Relaxed structures: Sn3Si3CGe5

In Sn3Si3CGe5, one Ge atom in 15 (site 1 of 5) was replaced by P, As or Bi. All runs used one cell of 36 atoms, in which the atoms and the lattice relaxed.

Sn3Si3CGe5 (Cm), relaxed in r2SCAN:
{"group": "Cm", "cell": {"a": 13.222, "b": 3.994, "c": 11.304, "beta": 115.02}, "sites": [["C", "2a", 0.1574, 0, 0.4613], ["Ge", "2a", 0.0111, 0.5, 0.6109], ["Ge", "2a", 0.1738, 0, 0.9565], ["Ge", "2a", 0.3201, 0.5, 0.7816], ["Ge", "2a", 0.3448, 0.5, 0.3035], ["Ge", "2a", 0.492, 0, 0.1395], ["Si", "2a", 0.0287, 0, 0.4953], ["Si", "2a", 0.1626, 0.5, 0.8294], ["Si", "2a", 0.3273, 0, 0.1726], ["Sn", "2a", 0.1671, 0.5, 0.3615], ["Sn", "2a", 0.3186, 0, 0.6377], ["Sn", "2a", 0.4966, 0.5, 0.0001]]}

Sn3Si3CGe5 (Cm), relaxed in PBEsol:
{"group": "Cm", "cell": {"a": 13.186, "b": 3.984, "c": 11.285, "beta": 115.0}, "sites": [["C", "2a", 0.1579, 0, 0.4609], ["Ge", "2a", 0.0108, 0.5, 0.61], ["Ge", "2a", 0.174, 0, 0.9565], ["Ge", "2a", 0.3199, 0.5, 0.7813], ["Ge", "2a", 0.3449, 0.5, 0.3044], ["Ge", "2a", 0.4922, 0, 0.1405], ["Si", "2a", 0.0291, 0, 0.495], ["Si", "2a", 0.1617, 0.5, 0.8289], ["Si", "2a", 0.3267, 0, 0.1731], ["Sn", "2a", 0.1677, 0.5, 0.3628], ["Sn", "2a", 0.3185, 0, 0.6367], ["Sn", "2a", 0.4965, 0.5, 0.0002]]}

Sn3Si3CGe5 (Cm), relaxed in HSE06:
{"group": "Cm", "cell": {"a": 13.209, "b": 3.991, "c": 11.3, "beta": 115.0}, "sites": [["C", "2a", 0.1579, 0, 0.4611], ["Ge", "2a", 0.0109, 0.5, 0.6107], ["Ge", "2a", 0.1737, 0, 0.9566], ["Ge", "2a", 0.3201, 0.5, 0.7812], ["Ge", "2a", 0.3448, 0.5, 0.304], ["Ge", "2a", 0.4921, 0, 0.1396], ["Si", "2a", 0.0291, 0, 0.4953], ["Si", "2a", 0.1624, 0.5, 0.8294], ["Si", "2a", 0.3272, 0, 0.1729], ["Sn", "2a", 0.1671, 0.5, 0.3619], ["Sn", "2a", 0.3181, 0, 0.6371], ["Sn", "2a", 0.4964, 0.5, 0.0001]]}

P substituting for Ge (site 1 of 5) in Sn3Si3CGe5 (Cm), 1 in 15, relaxed in r2SCAN:
36
Lattice="-6.5784 -6.0092 -0.0076 -6.5784 6.0092 -0.0076 4.7727 0 -10.2108" pbc="T T T"
Ge -4.299 -1.982 -9.78
Ge 2.241 0 -9.762
Ge -4.299 1.982 -9.78
Si -4.725 -3.996 -8.477
Si -4.77 0 -8.47
Si -4.725 3.996 -8.477
Ge -0.454 -2 -7.979
Ge -7.082 0 -7.991
Ge -0.454 2 -7.979
Sn -7.731 -2.004 -6.519
Sn -1.138 0 -6.514
Sn -7.731 2.004 -6.519
Ge -3.812 -4.002 -6.228
Ge -3.816 0 -6.232
Ge -3.812 4.002 -6.228
Si -4.589 -2.004 -5.056
Si 2.001 0 -5.056
Si -4.589 2.004 -5.056
C -6.452 -2.01 -4.697
C 0.138 0 -4.704
C -6.452 2.01 -4.697
Sn -7.024 0 -3.753
Sn -0.473 -1.984 -3.731
Sn -0.473 1.984 -3.731
Ge -3.101 -1.997 -3.091
Ge -9.644 0 -3.094
Ge -3.101 1.997 -3.091
Si -10.057 -2.002 -1.776
Si -3.557 0 -1.753
Si -10.057 2.002 -1.776
Ge -5.815 -4.006 -1.46
Ge -5.815 4.006 -1.46
P -5.825 0 -1.439
Sn -6.511 -2.001 -0.019
Sn -13.136 0 -0.031
Sn -6.511 2.001 -0.019

P substituting for Ge (site 1 of 5) in Sn3Si3CGe5 (Cm), 1 in 15, relaxed in PBEsol:
36
Lattice="-6.5616 -5.993 -0.0112 -6.5616 5.993 -0.0112 4.7548 0 -10.1872" pbc="T T T"
Ge -4.294 -1.974 -9.765
Ge -4.294 1.974 -9.765
Ge 2.22 0 -9.743
Si -4.705 -3.983 -8.462
Si -4.756 0 -8.454
Si -4.705 3.983 -8.462
Ge -0.451 -1.996 -7.956
Ge -7.069 0 -7.974
Ge -0.451 1.996 -7.956
Sn -7.721 -1.998 -6.498
Sn -1.145 0 -6.493
Sn -7.721 1.998 -6.498
Ge -3.809 -3.991 -6.211
Ge -3.814 0 -6.215
Ge -3.809 3.991 -6.211
Si -4.59 -1.999 -5.048
Si 1.981 0 -5.045
Si -4.59 1.999 -5.048
C -6.447 -2.005 -4.684
C 0.124 0 -4.689
C -6.447 2.005 -4.684
Sn -7.011 0 -3.751
Sn -0.475 -1.979 -3.726
Sn -0.475 1.979 -3.726
Ge -3.095 -1.991 -3.097
Ge -9.623 0 -3.107
Ge -3.095 1.991 -3.097
Si -10.018 -1.997 -1.787
Si -3.544 0 -1.759
Si -10.018 1.997 -1.787
Ge -5.792 -3.996 -1.465
Ge -5.792 3.996 -1.465
P -5.809 0 -1.446
Sn -6.488 -1.992 -0.021
Sn -13.106 0 -0.036
Sn -6.488 1.992 -0.021

P substituting for Ge (site 1 of 5) in Sn3Si3CGe5 (Cm), 1 in 15, relaxed in HSE06:
36
Lattice="-6.567 -6.0081 -0.0109 -6.567 6.0081 -0.0109 4.7592 0 -10.2018" pbc="T T T"
Ge -4.293 -1.981 -9.778
Ge 2.231 0 -9.755
Ge -4.293 1.981 -9.778
Si -4.718 -3.994 -8.474
Si -4.764 0 -8.467
Si -4.718 3.994 -8.474
Ge -0.459 -2 -7.969
Ge -7.078 0 -7.983
Ge -0.459 2 -7.969
Sn -7.72 -2.005 -6.509
Sn -1.137 0 -6.502
Sn -7.72 2.005 -6.509
Ge -3.809 -4.001 -6.223
Ge -3.813 0 -6.227
Ge -3.809 4.001 -6.223
Si -4.591 -2.002 -5.054
Si 1.989 0 -5.051
Si -4.591 2.002 -5.054
C -6.452 -2.009 -4.691
C 0.128 0 -4.697
C -6.452 2.009 -4.691
Sn -7.006 0 -3.759
Sn -0.47 -1.983 -3.737
Sn -0.47 1.983 -3.737
Ge -3.095 -1.996 -3.096
Ge -9.624 0 -3.104
Ge -3.095 1.996 -3.096
Si -10.037 -2.002 -1.785
Si -3.554 0 -1.757
Si -10.037 2.002 -1.785
Ge -5.807 -4.006 -1.465
Ge -5.807 4.006 -1.465
P -5.82 0 -1.444
Sn -6.494 -1.997 -0.024
Sn -13.111 0 -0.036
Sn -6.494 1.997 -0.024

As substituting for Ge (site 1 of 5) in Sn3Si3CGe5 (Cm), 1 in 15, relaxed in r2SCAN:
36
Lattice="-6.5925 -6.0222 -0.0075 -6.5925 6.0222 -0.0075 4.783 0 -10.2317" pbc="T T T"
Sn -1.763 -2.055 -10.212
Sn -1.763 2.055 -10.212
Ge -4.323 -1.994 -9.792
Ge 2.268 0 -9.779
Ge -4.323 1.994 -9.792
Si -4.745 -4.01 -8.492
Si -4.776 0 -8.486
Si -4.745 4.01 -8.492
Ge -0.458 -1.998 -7.981
Ge -7.089 0 -8.006
Ge -0.458 1.998 -7.981
Sn -7.745 -2.008 -6.538
Sn -1.152 0 -6.518
Sn -7.745 2.008 -6.538
Ge -3.82 -4.013 -6.242
Ge -3.828 0 -6.243
Ge -3.82 4.013 -6.242
Si -4.599 -2.009 -5.07
Si 1.998 0 -5.067
Si -4.599 2.009 -5.07
C -6.463 -2.016 -4.718
C 0.135 0 -4.715
C -6.463 2.016 -4.718
Sn -7.074 0 -3.811
Sn -0.465 -1.995 -3.742
Sn -0.465 1.995 -3.742
Ge -3.093 -2.008 -3.107
Ge -9.681 0 -3.103
Ge -3.093 2.008 -3.107
Si -10.078 -2.01 -1.78
Si -3.492 0 -1.77
Si -10.078 2.01 -1.78
Ge -5.825 -4.018 -1.464
Ge -5.825 4.018 -1.464
As -5.853 0 -1.441
Sn -13.145 0 -0.031

As substituting for Ge (site 1 of 5) in Sn3Si3CGe5 (Cm), 1 in 15, relaxed in PBEsol:
36
Lattice="-6.576 -6.0062 -0.0113 -6.576 6.0062 -0.0113 4.7652 0 -10.2089" pbc="T T T"
Sn -1.76 -2.05 -10.189
Sn -1.76 2.05 -10.189
Ge -4.321 -1.987 -9.778
Ge 2.251 0 -9.761
Ge -4.321 1.987 -9.778
Si -4.726 -3.998 -8.478
Si -4.762 0 -8.47
Si -4.726 3.998 -8.478
Ge -0.455 -1.992 -7.958
Ge -7.076 0 -7.99
Ge -0.455 1.992 -7.958
Sn -7.735 -2.003 -6.519
Sn -1.16 0 -6.495
Sn -7.735 2.003 -6.519
Ge -3.817 -4.002 -6.226
Ge -3.827 0 -6.227
Ge -3.817 4.002 -6.226
Si -4.601 -2.005 -5.064
Si 1.979 0 -5.057
Si -4.601 2.005 -5.064
C -6.459 -2.011 -4.707
C 0.122 0 -4.7
C -6.459 2.011 -4.707
Sn -7.063 0 -3.81
Sn -0.467 -1.991 -3.738
Sn -0.467 1.991 -3.738
Ge -3.087 -2.002 -3.115
Ge -9.662 0 -3.115
Ge -3.087 2.002 -3.115
Si -10.039 -2.005 -1.79
Si -3.475 0 -1.776
Si -10.039 2.005 -1.79
Ge -5.802 -4.008 -1.47
Ge -5.802 4.008 -1.47
As -5.835 0 -1.446
Sn -13.113 0 -0.037

As substituting for Ge (site 1 of 5) in Sn3Si3CGe5 (Cm), 1 in 15, relaxed in HSE06:
36
Lattice="-6.5813 -6.0212 -0.0107 -6.5813 6.0212 -0.0107 4.77 0 -10.2228" pbc="T T T"
Sn -1.76 -2.052 -10.208
Sn -1.76 2.052 -10.208
Ge -4.318 -1.993 -9.79
Ge 2.26 0 -9.772
Ge -4.318 1.993 -9.79
Si -4.739 -4.009 -8.489
Si -4.77 0 -8.482
Si -4.739 4.009 -8.489
Ge -0.463 -1.998 -7.971
Ge -7.085 0 -7.998
Ge -0.463 1.998 -7.971
Sn -7.734 -2.009 -6.528
Sn -1.151 0 -6.507
Sn -7.734 2.009 -6.528
Ge -3.817 -4.012 -6.237
Ge -3.825 0 -6.238
Ge -3.817 4.012 -6.237
Si -4.6 -2.008 -5.068
Si 1.986 0 -5.062
Si -4.6 2.008 -5.068
C -6.463 -2.015 -4.713
C 0.124 0 -4.708
C -6.463 2.015 -4.713
Sn -7.057 0 -3.817
Sn -0.462 -1.994 -3.748
Sn -0.462 1.994 -3.748
Ge -3.087 -2.007 -3.113
Ge -9.661 0 -3.112
Ge -3.087 2.007 -3.113
Si -10.058 -2.009 -1.787
Si -3.487 0 -1.774
Si -10.058 2.009 -1.787
Ge -5.817 -4.019 -1.469
Ge -5.817 4.019 -1.469
As -5.846 0 -1.445
Sn -13.12 0 -0.036

Bi substituting for Ge (site 1 of 5) in Sn3Si3CGe5 (Cm), 1 in 15, relaxed in r2SCAN:
36
Lattice="-6.6306 -6.061 -0.0075 -6.6306 6.061 -0.0075 4.8108 0 -10.2976" pbc="T T T"
Sn -1.832 -2.208 -10.17
Sn -1.832 2.208 -10.17
Ge -4.391 -2.029 -9.834
Ge 2.342 0 -9.837
Ge -4.391 2.029 -9.834
Si -4.802 -4.054 -8.541
Si -4.791 0 -8.535
Si -4.802 4.054 -8.541
Ge -7.106 0 -8.054
Ge -0.471 -1.994 -7.995
Ge -0.471 1.994 -7.995
Sn -7.779 -2.023 -6.595
Sn -7.779 2.023 -6.595
Sn -1.19 0 -6.535
Ge -3.839 -4.045 -6.289
Ge -3.861 0 -6.278
Ge -3.839 4.045 -6.289
Si -4.624 -2.029 -5.116
Si 1.991 0 -5.102
Si -4.624 2.029 -5.116
C -6.491 -2.045 -4.781
C -6.491 2.045 -4.781
C 0.126 0 -4.748
Sn -7.208 0 -3.982
Sn -7.074 -4.035 -3.782
Sn -7.074 4.035 -3.782
Ge -3.073 -2.038 -3.154
Ge -3.073 2.038 -3.154
Ge -9.778 0 -3.127
Si -10.135 -2.034 -1.789
Si -3.323 0 -1.818
Si -10.135 2.034 -1.789
Ge -5.853 -4.052 -1.473
Ge -5.853 4.052 -1.473
Bi -5.923 0 -1.446
Sn -13.168 0 -0.03

Bi substituting for Ge (site 1 of 5) in Sn3Si3CGe5 (Cm), 1 in 15, relaxed in PBEsol:
36
Lattice="-6.611 -6.044 -0.0117 -6.611 6.044 -0.0117 4.79 0 -10.2733" pbc="T T T"
Sn -1.833 -2.214 -10.14
Sn -1.833 2.214 -10.14
Ge -4.393 -2.022 -9.821
Ge 2.33 0 -9.817
Ge -4.393 2.022 -9.821
Si -4.78 -4.042 -8.527
Si -4.772 0 -8.519
Si -4.78 4.042 -8.527
Ge -0.468 -1.985 -7.969
Ge -7.089 0 -8.039
Ge -0.468 1.985 -7.969
Sn -7.767 -2.018 -6.577
Sn -7.767 2.018 -6.577
Sn -1.2 0 -6.508
Ge -3.836 -4.032 -6.272
Ge -3.86 0 -6.262
Ge -3.836 4.032 -6.272
Si -4.626 -2.02 -5.108
Si 1.972 0 -5.093
Si -4.626 2.02 -5.108
C -6.486 -2.03 -4.771
C -6.486 2.03 -4.771
C 0.114 0 -4.733
Sn -7.182 0 -3.965
Sn -7.061 -4.022 -3.788
Sn -7.061 4.022 -3.788
Ge -3.069 -2.03 -3.162
Ge -3.069 2.03 -3.162
Ge -9.752 0 -3.141
Si -10.09 -2.028 -1.804
Si -3.298 0 -1.823
Si -10.09 2.028 -1.804
Ge -5.829 -4.04 -1.487
Ge -5.829 4.04 -1.487
Bi -5.896 0 -1.431
Sn -13.123 0 -0.042

Bi substituting for Ge (site 1 of 5) in Sn3Si3CGe5 (Cm), 1 in 15, relaxed in HSE06:
36
Lattice="-6.6186 -6.0581 -0.0101 -6.6186 6.0581 -0.0101 4.7979 0 -10.2848" pbc="T T T"
Sn -1.827 -2.202 -10.164
Sn -1.827 2.202 -10.164
Ge -4.384 -2.027 -9.827
Ge 2.335 0 -9.827
Ge -4.384 2.027 -9.827
Si -4.793 -4.051 -8.534
Si -4.784 0 -8.527
Si -4.793 4.051 -8.534
Ge -0.476 -1.993 -7.983
Ge -7.1 0 -8.043
Ge -0.476 1.993 -7.983
Sn -7.766 -2.022 -6.582
Sn -7.766 2.022 -6.582
Sn -1.189 0 -6.521
Ge -3.835 -4.043 -6.281
Ge -3.859 0 -6.269
Ge -3.835 4.043 -6.281
Si -4.625 -2.029 -5.11
Si 1.979 0 -5.095
Si -4.625 2.029 -5.11
C -6.491 -2.043 -4.773
C -6.491 2.043 -4.773
C 0.115 0 -4.739
Sn -7.189 0 -3.986
Sn -7.058 -4.035 -3.788
Sn -7.058 4.035 -3.788
Ge -3.066 -2.036 -3.157
Ge -3.066 2.036 -3.157
Ge -9.757 0 -3.133
Si -10.113 -2.032 -1.795
Si -3.324 0 -1.819
Si -10.113 2.032 -1.795
Ge -5.845 -4.051 -1.477
Bi -5.914 0 -1.451
Ge -5.845 4.051 -1.477
Sn -13.142 0 -0.034
